Relaxed structures: CrFe2Al

Films of CrFe2Al with (110) faces were cut to different thicknesses. Each has the bulk's composition, and bare surfaces. The in-plane lattice was held at the bulk's, and all atoms relaxed.

The (110) surface of CrFe2Al (Fm-3m), 4.0 Å film, spin-polarized, relaxed in PBEsol (Quantum ESPRESSO) (doubtful):
8
Lattice="3.9576 0 0 0 5.5969 0 0 0 14.9785" pbc="T T F"
Al 1.979 2.798 6.155
Fe 0 1.317 6.611
Fe 0 4.28 6.611
Cr 1.979 0 6.713
Cr 0 2.798 8.266
Fe 1.979 1.482 8.368
Fe 1.979 4.115 8.368
Al 0 0 8.823

The (110) surface of CrFe2Al (Fm-3m), 5.9 Å film, spin-polarized, relaxed in PBEsol (Quantum ESPRESSO) (doubtful):
12
Lattice="3.9576 0 0 0 5.5969 0 0 0 16.957" pbc="T T F"
Al 1.979 2.798 6.206
Fe 0 1.386 6.531
Fe 0 4.211 6.531
Cr 1.979 0 6.622
Al 0 0 8.478
Fe 1.979 1.468 8.478
Cr 0 2.798 8.478
Fe 1.979 4.129 8.478
Cr 1.979 0 10.335
Fe 0 1.386 10.425
Fe 0 4.211 10.425
Al 1.979 2.798 10.751

The (110) surface of CrFe2Al (Fm-3m), 7.9 Å film, spin-polarized, relaxed in PBEsol (Quantum ESPRESSO) (doubtful):
16
Lattice="3.9576 0 0 0 5.5969 0 0 0 18.9355" pbc="T T F"
Al 1.979 2.798 6.233
Cr 1.979 0 6.63
Fe 0 1.368 6.556
Fe 0 4.229 6.556
Fe 1.979 1.418 8.437
Cr 0 2.798 8.367
Fe 1.979 4.179 8.437
Al 0 0 8.542
Al 1.979 2.798 10.393
Fe 0 1.381 10.498
Fe 0 4.216 10.498
Cr 1.979 0 10.569
Cr 0 2.798 12.306
Fe 1.979 1.43 12.38
Fe 1.979 4.167 12.38
Al 0 0 12.702
